Relaxed structures: AlGa3O6

Biaxial strain was applied to AlGa3O6 in the (001) plane. Positive strain is tensile. Indices refer to the conventional cell of the ordered crystal (Cm). The atoms and the rest of the lattice relaxed, so that the only stress is the imposed one.

AlGa3O6 (Cm), -0.75% biaxial strain in the (001) plane, relaxed in PBEsol (VASP):
{"group": "Cm", "cell": {"a": 12.057, "b": 2.984, "c": 5.8, "beta": 103.87}, "sites": [["Al", "2a", 0.3409, 0, 0.6833], ["Ga", "2a", 0.0905, 0, 0.7966], ["Ga", "2a", 0.1589, 0.5, 0.3177], ["Ga", "2a", 0.4041, 0.5, 0.1986], ["O", "2a", 0.17, 0, 0.1098], ["O", "2a", 0.1763, 0, 0.5679], ["O", "2a", 0.3293, 0.5, 0.4467], ["O", "2a", 0.335, 0.5, 0.8806], ["O", "2a", 0.4954, 0, 0.2548], ["O", "2a", 0.4997, 0, 0.744]]}

AlGa3O6 (Cm), +0.75% biaxial strain in the (001) plane, relaxed in PBEsol (VASP):
{"group": "Cm", "cell": {"a": 12.24, "b": 3.029, "c": 5.751, "beta": 104.07}, "sites": [["Al", "2a", 0.1592, 0.5, 0.3149], ["Ga", "2a", 0.0921, 0, 0.7966], ["Ga", "2a", 0.3407, 0, 0.6841], ["Ga", "2a", 0.4128, 0.5, 0.2086], ["O", "2a", 0.0014, 0.5, 0.2592], ["O", "2a", 0.0033, 0.5, 0.7416], ["O", "2a", 0.1619, 0, 0.1173], ["O", "2a", 0.1719, 0, 0.5558], ["O", "2a", 0.3226, 0.5, 0.4298], ["O", "2a", 0.3341, 0.5, 0.8921]]}

AlGa3O6 (Cm), +1.5% biaxial strain in the (001) plane, relaxed in PBEsol (VASP):
{"group": "Cm", "cell": {"a": 12.331, "b": 3.052, "c": 5.729, "beta": 104.18}, "sites": [["Al", "2a", 0.3408, 0, 0.6856], ["Ga", "2a", 0.0859, 0, 0.7895], ["Ga", "2a", 0.1593, 0.5, 0.3155], ["Ga", "2a", 0.4095, 0.5, 0.2053], ["O", "2a", 0.1641, 0, 0.1075], ["O", "2a", 0.1779, 0, 0.5714], ["O", "2a", 0.3276, 0.5, 0.4428], ["O", "2a", 0.3396, 0.5, 0.8832], ["O", "2a", 0.4971, 0, 0.2595], ["O", "2a", 0.4983, 0, 0.7396]]}

AlGa3O6 (Cm), +1.5% biaxial strain in the (001) plane, other dimensions held, relaxed in PBEsol (VASP):
{"group": "Cm", "cell": {"a": 12.331, "b": 3.052, "c": 5.78, "beta": 104.17}, "sites": [["Al", "2a", 0.3412, 0, 0.6851], ["Ga", "2a", 0.0867, 0, 0.7908], ["Ga", "2a", 0.159, 0.5, 0.3161], ["Ga", "2a", 0.4086, 0.5, 0.204], ["O", "2a", 0.1637, 0, 0.1083], ["O", "2a", 0.1779, 0, 0.5716], ["O", "2a", 0.3276, 0.5, 0.4426], ["O", "2a", 0.34, 0.5, 0.8826], ["O", "2a", 0.4964, 0, 0.2592], ["O", "2a", 0.4989, 0, 0.7397]]}
